CaIn2SrCl6 (R3)

CaIn2SrCl6 was modelled from CaIn2PbCl6 (R3) by replacing Pb by Sr.

Method
The geometry is from HSE06 (VASP, 520 eV cutoff) under symmetry constraints. Values from r2SCAN (VASP) and the machine-learned potential PET-OMAD-S follow a separate relaxation.

Computing times, on virtual CPUs of a shared Intel Xeon server
Method | k-points | One run
HSE06 (VASP) | 2×2×2 | not given
r2SCAN (VASP) | 4×4×4 | not given
MS2 (GPAW) | 4×4×4 | 7.9 min on 4 CPUs
mTASK (VASP) | 4×4×4 | not given
r2SCAN0 (VASP) | 2×2×2 | not given
PET-OMAD-S | n/a | under 1 s on 1 CPU
One run is the wall time to compute the 10-atom cell from scratch, at fixed geometry with those k-points, plus any analysis of its bands, orbitals and charges, which differs between methods. Semilocal runs correct the energies, forces and stresses of HSE06 (VASP) for a coarse k-mesh, and a single run's time leaves them out.

The HSE06 k-mesh is coarse, which can put its gap about 0.05 eV off.

Structure
The crystal is trigonal (R3). Its primitive cell in POSCAR format:
CaIn2SrCl6
1.0
3.8436 2.2191 6.4154
-3.8436 2.2191 6.4154
0 -4.4382 6.4154
Cl Ca In Sr
6 1 2 1
Direct
0.3246 0.1618 0.7274
0.1618 0.7274 0.3246
0.7274 0.3246 0.1618
0.6705 0.8416 0.2123
0.8416 0.2123 0.6705
0.2123 0.6705 0.8416
0.0004 0.0004 0.0004
0.7877 0.7877 0.7877
0.2867 0.2867 0.2867
0.5015 0.5015 0.5015

Sr has 6 Cl at 2.87 to 2.91 Å; Ca has 6 Cl at 2.74 to 2.77 Å; In has 6 Cl at 3.15 to 3.36 Å.

Properties
Property | Method and value
Band gap (eV) | HSE06 gives 4.68, r2SCAN gives 4.09
Formation energy (eV/atom) | HSE06 gives −1.882, r2SCAN gives −2.018, PET-OMAD-S gives −1.782
Volume per atom (Å³) | HSE06 gives 32.83, r2SCAN gives 32.00, PET-OMAD-S gives 30.95
Bulk modulus (GPa) | PET-OMAD-S gives 20
Harmonic-mean electron mass (m_e) | HSE06 gives 0.766, r2SCAN gives 0.811

mTASK in the program VASP disagrees on the band gap, giving 6.09 eV.

Stability
At 0 K, PET-OMAD-S finds no imaginary vibration in a supercell of 80 atoms.